Relaxed structures: Ti3Pt3Ge2Si

One point defect at a time was put into Ti3Pt3Ge2Si: Ge-on-Ti antisite (site 1 of 2); Pt-on-Ge antisite. The perfect cell has 36 atoms. Its lattice was held, and the atoms relaxed.

A neutral Ge-on-Ti antisite (site 1 of 2) in Ti3Pt3Ge2Si (Imm2), 36-atom cell, relaxed in r2SCAN:
36
Lattice="-4.1842 0 -5.9218 -4.1842 0 5.9218 4.1842 12.5614 0" pbc="T T T"
Pt -2.09 6.275 -4.372
Ge -4.184 2.074 -2.95
Ti -2.091 4.183 -2.957
Si -4.184 6.27 -2.953
Ti -2.095 8.381 -2.969
Ge 0 10.479 -3.03
Si 0 6.303 -2.944
Pt -4.184 4.214 -1.504
Pt 0 4.25 -1.501
Pt -4.184 8.32 -1.517
Pt 0 8.375 -1.497
Pt 0 12.536 -1.432
Si -6.296 0.024 -0.006
Si -2.072 0.024 -0.006
Ti -4.184 2.078 -0.003
Ti 0 2.111 -0.002
Ge -6.277 4.19 0.009
Ge -2.092 4.19 0.009
Ti -4.184 6.257 0.02
Ti 0 6.299 0.022
Ge -2.12 8.341 0.005
Ge 2.12 8.341 0.005
Ti -4.184 10.464 -0.022
Ge 0 10.473 -0.023
Pt -2.064 10.51 1.425
Pt 2.064 10.51 1.425
Pt -6.276 2.052 1.46
Pt -2.093 2.052 1.46
Pt -2.094 6.275 1.55
Ge -4.184 2.103 2.97
Ti -2.093 4.183 2.965
Ti -2.09 8.381 2.952
Ge 0 10.468 2.988
Ti -2.086 12.555 2.967
Ti 2.086 12.555 2.967
Pt -4.184 0.008 4.49

A neutral Ge-on-Ti antisite (site 1 of 2) in Ti3Pt3Ge2Si (Imm2), 36-atom cell, relaxed in PBEsol:
36
Lattice="-4.165 0 -5.8945 -4.165 0 5.8945 4.165 12.5029 0" pbc="T T T"
Pt -2.081 6.245 -4.351
Ti -2.084 8.343 -2.957
Ge 0 10.431 -3.019
Ge -4.165 2.064 -2.937
Ti -2.082 4.162 -2.942
Si -4.165 6.239 -2.94
Si 0 6.274 -2.931
Pt -4.165 4.193 -1.496
Pt 0 4.231 -1.493
Pt -4.165 8.281 -1.51
Pt 0 8.336 -1.491
Pt 0 12.478 -1.427
Si -6.269 0.028 -0.007
Si -2.06 0.028 -0.007
Ti -4.165 2.07 -0.003
Ti 0 2.104 -0.002
Ge -6.248 4.171 0.01
Ge -2.082 4.171 0.01
Ti -4.165 6.227 0.021
Ti 0 6.269 0.022
Ge -2.112 8.299 0.005
Ge 2.112 8.299 0.005
Ti -4.165 10.414 -0.022
Ge 0 10.421 -0.025
Pt -2.054 10.461 1.417
Pt 2.054 10.461 1.417
Pt -6.247 2.044 1.455
Pt -2.083 2.044 1.455
Pt -2.084 6.245 1.543
Ti -2.081 8.343 2.938
Ge -4.165 2.094 2.958
Ti -2.083 4.162 2.952
Ge 0 10.42 2.978
Ti -2.077 12.496 2.953
Ti 2.077 12.496 2.953
Pt -4.165 0.009 4.468

A neutral Pt-on-Ge antisite in Ti3Pt3Ge2Si (Imm2), 36-atom cell, spin-polarized, relaxed in r2SCAN:
36
Lattice="-4.1842 0 -5.9218 -4.1842 0 5.9218 4.1842 12.5614 0" pbc="T T T"
Pt -2.098 6.278 -4.372
Ge -4.184 2.081 -2.95
Ti -2.091 4.185 -2.954
Si -4.184 6.248 -2.969
Si 0 6.287 -2.954
Ti -2.11 8.394 -2.975
Ge 0 10.471 -2.954
Pt -4.184 4.214 -1.501
Pt 0 4.248 -1.498
Pt -4.184 8.194 -1.465
Pt 0 8.33 -1.517
Pt -4.184 -0.001 -1.428
Ti -4.184 10.465 -0.135
Si -6.266 0.029 -0.004
Si -2.103 0.029 -0.004
Ti -4.184 2.089 0.002
Ti 0 2.134 0.029
Ge -6.276 4.189 0.015
Ge -2.093 4.189 0.015
Ti -4.184 6.247 0.042
Ti 0 6.288 0.021
Ge -2.079 8.347 -0.002
Ge 2.079 8.347 -0.002
Ti 0 10.463 -0.003
Pt -2.187 10.516 1.359
Pt 2.187 10.516 1.359
Pt -6.269 2.051 1.471
Pt -2.099 2.051 1.471
Pt -2.086 6.278 1.549
Ti -2.074 8.394 2.947
Ge -4.184 2.121 2.961
Ti -2.093 4.185 2.967
Pt 0 10.477 2.99
Ti -2.069 12.539 2.971
Ti 2.069 12.539 2.971
Pt -4.184 0.131 4.551

A neutral Pt-on-Ge antisite in Ti3Pt3Ge2Si (Imm2), 36-atom cell, spin-polarized, relaxed in PBEsol (doubtful):
36
Lattice="-4.165 0 -5.8945 -4.165 0 5.8945 4.165 12.5029 0" pbc="T T T"
Pt -2.086 6.251 -4.353
Ti -2.092 8.364 -2.962
Ge -4.165 2.07 -2.934
Ti -2.082 4.165 -2.941
Si 0 6.257 -2.943
Ge 0 10.424 -2.932
Ti -2.099 12.471 -2.931
Pt -4.165 4.196 -1.493
Pt 0 4.227 -1.491
Pt -4.165 8.163 -1.467
Pt 0 8.29 -1.508
Pt 0 12.502 -1.414
Ti -4.165 10.416 -0.146
Si -6.239 0.026 -0.003
Si -2.091 0.026 -0.003
Ti -4.165 2.081 0.005
Ti 0 2.123 0.028
Ge -6.246 4.169 0.017
Ge -2.084 4.169 0.017
Ti -4.165 6.224 0.039
Ti 0 6.259 0.022
Ge -2.072 8.311 -0.005
Ge 2.072 8.311 -0.005
Ti 0 10.409 0.017
Pt -2.186 10.465 1.356
Pt 2.186 10.465 1.356
Pt -6.242 2.039 1.467
Pt -2.088 2.039 1.467
Pt -2.079 6.251 1.541
Ge -4.165 2.11 2.945
Si 0 6.219 2.931
Ti -2.073 8.364 2.933
Pt 0 10.436 2.948
Ti -2.083 4.165 2.953
Ti -2.066 12.471 2.964
Pt -4.165 0.128 4.527
